Relaxed structures: FePt6Ni5

One point defect at a time was put into FePt6Ni5: Pt vacancy (next to 2 Fe, 6 Ni and 4 Pt); Pt vacancy (next to 1 Fe, 7 Ni and 4 Pt). The perfect cell has 36 atoms. Its lattice was held, and the atoms relaxed.

FePt6Ni5 (Cmmm), spin-polarized, relaxed in r2SCAN:
{"group": "Cmmm", "cell": {"a": 3.836, "b": 11.495, "c": 7.211}, "sites": [["Fe", "2a", 0, 0, 0], ["Ni", "2d", 0, 0, 0.5], ["Ni", "4i", 0, 0.3339, 0], ["Ni", "4j", 0, 0.3364, 0.5], ["Pt", "4l", 0, 0.5, 0.2479], ["Pt", "8n", 0, 0.1673, 0.2501]]}

FePt6Ni5 (Cmmm), spin-polarized, relaxed in PBEsol:
{"group": "Cmmm", "cell": {"a": 3.791, "b": 11.372, "c": 7.202}, "sites": [["Fe", "2a", 0, 0, 0], ["Ni", "2d", 0, 0, 0.5], ["Ni", "4i", 0, 0.3352, 0], ["Ni", "4j", 0, 0.3358, 0.5], ["Pt", "4l", 0, 0.5, 0.2488], ["Pt", "8n", 0, 0.1672, 0.2498]]}

A neutral Pt vacancy (next to 2 Fe, 6 Ni and 4 Pt) in FePt6Ni5 (Cmmm), 36-atom cell, spin-polarized, relaxed in r2SCAN:
35
Lattice="5.754 -5.7473 0 -5.754 -5.7473 0 3.836 0 -7.2108" pbc="T T T"
Ni 7.668 -7.658 -7.209
Ni 0.002 -7.633 -7.168
Fe -1.882 -5.747 -7.174
Ni 0.002 -3.861 -7.168
Ni 7.668 -3.837 -7.209
Fe 1.868 -5.747 -7.137
Pt 3.875 -9.607 -5.427
Pt 5.754 -7.691 -5.399
Pt 1.885 -7.638 -5.422
Pt 3.818 -5.747 -5.376
Pt 7.692 -5.747 -5.39
Pt 1.885 -3.856 -5.422
Pt 5.754 -3.804 -5.399
Pt 3.875 -1.887 -5.427
Ni -0.005 -7.597 -3.656
Ni -1.868 -5.747 -3.657
Ni 1.832 -5.747 -3.66
Ni -0.005 -3.897 -3.656
Ni 1.926 -9.603 -3.604
Ni 3.837 -7.662 -3.606
Ni 5.772 -5.747 -3.596
Ni 3.837 -3.833 -3.606
Ni 1.926 -1.891 -3.604
Pt -0.013 -5.747 -1.859
Pt 0.005 -9.566 -1.783
Pt -1.922 -7.667 -1.804
Pt 1.918 -7.659 -1.83
Pt 3.849 -5.747 -1.792
Pt -1.922 -3.828 -1.804
Pt 1.918 -3.835 -1.83
Pt 0.005 -1.928 -1.783
Pt -3.833 -5.747 -1.733
Ni 0.002 -7.642 -0.001
Fe 1.921 -5.747 -0.002
Ni 0.002 -3.852 -0.001

A neutral Pt vacancy (next to 2 Fe, 6 Ni and 4 Pt) in FePt6Ni5 (Cmmm), 36-atom cell, spin-polarized, relaxed in PBEsol:
35
Lattice="5.6865 -5.686 0 -5.6865 -5.686 0 3.791 0 -7.2021" pbc="T T T"
Ni 3.786 -7.574 -7.191
Ni 7.583 -7.571 -7.193
Ni 0.003 -7.529 -7.173
Fe -1.846 -5.686 -7.181
Fe 1.837 -5.686 -7.155
Fe 5.688 -5.686 -7.188
Ni 0.003 -3.843 -7.173
Ni 3.786 -3.798 -7.191
Ni 7.583 -3.801 -7.193
Pt 3.839 -9.518 -5.408
Pt 5.687 -7.61 -5.4
Pt 1.849 -7.541 -5.404
Pt 3.775 -5.686 -5.402
Pt 7.601 -5.686 -5.405
Pt 1.849 -3.831 -5.404
Pt 5.687 -3.762 -5.4
Pt 3.839 -1.854 -5.408
Ni 1.907 -9.496 -3.611
Ni 3.784 -7.563 -3.609
Ni -0.003 -7.5 -3.635
Ni -1.834 -5.686 -3.641
Ni 1.829 -5.686 -3.634
Ni 5.69 -5.686 -3.608
Ni -0.003 -3.872 -3.635
Ni 3.784 -3.809 -3.609
Ni 1.907 -1.876 -3.611
Pt 0.007 -9.468 -1.797
Pt -1.898 -7.589 -1.802
Pt 1.892 -7.576 -1.811
Pt -3.783 -5.686 -1.784
Pt -0.017 -5.686 -1.782
Pt 3.799 -5.686 -1.788
Pt -1.898 -3.783 -1.802
Pt 1.892 -3.796 -1.811
Pt 0.007 -1.904 -1.797

A neutral Pt vacancy (next to 1 Fe, 7 Ni and 4 Pt) in FePt6Ni5 (Cmmm), 36-atom cell, spin-polarized, relaxed in r2SCAN:
35
Lattice="5.754 -5.7473 0 -5.754 -5.7473 0 3.836 0 -7.2108" pbc="T T T"
Ni 0.006 -7.678 -7.181
Ni 3.828 -7.656 -7.204
Fe 5.752 -5.699 -7.156
Ni 0 -3.842 -7.209
Ni 3.866 -3.831 -7.181
Ni 7.652 -3.827 -7.181
Ni 1.924 -1.906 -7.204
Fe 3.828 -0.008 -7.203
Pt 3.815 -9.571 -5.404
Pt 1.888 -7.709 -5.405
Pt 5.754 -7.66 -5.392
Pt -0.001 -5.77 -5.399
Pt 3.875 -5.715 -5.422
Pt 7.635 -5.718 -5.428
Pt 1.939 -3.828 -5.402
Pt 3.871 -1.966 -5.411
Ni -0.001 -7.698 -3.656
Ni 1.858 -9.605 -3.642
Ni 3.823 -7.622 -3.607
Ni -1.922 -5.76 -3.614
Ni 1.933 -5.749 -3.607
Ni 5.751 -5.69 -3.649
Ni 0.002 -3.864 -3.605
Ni 3.876 -3.851 -3.643
Ni 1.937 -1.891 -3.605
Pt 0.004 -9.572 -1.853
Pt -1.919 -7.676 -1.803
Pt 1.915 -7.656 -1.809
Pt -3.836 -5.75 -1.818
Pt 0.001 -5.748 -1.785
Pt 3.835 -5.744 -1.795
Pt -1.926 -3.821 -1.808
Pt -0.001 -1.926 -1.794
Pt 1.917 -3.821 -1.746
Fe -1.911 -5.751 -0.004

A neutral Pt vacancy (next to 1 Fe, 7 Ni and 4 Pt) in FePt6Ni5 (Cmmm), 36-atom cell, spin-polarized, relaxed in PBEsol:
35
Lattice="5.6865 -5.686 0 -5.6865 -5.686 0 3.791 0 -7.2021" pbc="T T T"
Ni 3.778 -7.554 -7.186
Ni 7.594 -7.55 -7.185
Fe 1.904 -5.695 -7.196
Fe 5.687 -5.626 -7.159
Ni 0.001 -3.813 -7.188
Ni 3.815 -3.799 -7.197
Ni 7.552 -3.802 -7.182
Ni 5.687 -1.901 -7.192
Fe 3.783 -0.013 -7.192
Pt 3.77 -9.473 -5.403
Pt 1.848 -7.641 -5.402
Pt 5.686 -7.573 -5.395
Pt 0.001 -5.713 -5.408
Pt 3.837 -5.64 -5.412
Pt 7.535 -5.642 -5.406
Pt 1.915 -3.788 -5.402
Pt 3.839 -1.955 -5.403
Ni 1.861 -9.5 -3.612
Ni 0.003 -7.611 -3.631
Ni 3.776 -7.547 -3.611
Ni -1.9 -5.697 -3.614
Ni 1.905 -5.697 -3.612
Ni 5.683 -5.64 -3.63
Ni -0.003 -3.824 -3.611
Ni 3.836 -3.815 -3.627
Ni 1.906 -1.864 -3.613
Pt 0.004 -9.47 -1.805
Pt -1.895 -7.591 -1.804
Pt 1.896 -7.575 -1.783
Pt -3.793 -5.688 -1.798
Pt 0 -5.689 -1.795
Pt 3.793 -5.68 -1.794
Pt -1.9 -3.785 -1.8
Pt 1.896 -3.787 -1.792
Pt -0.002 -1.9 -1.807
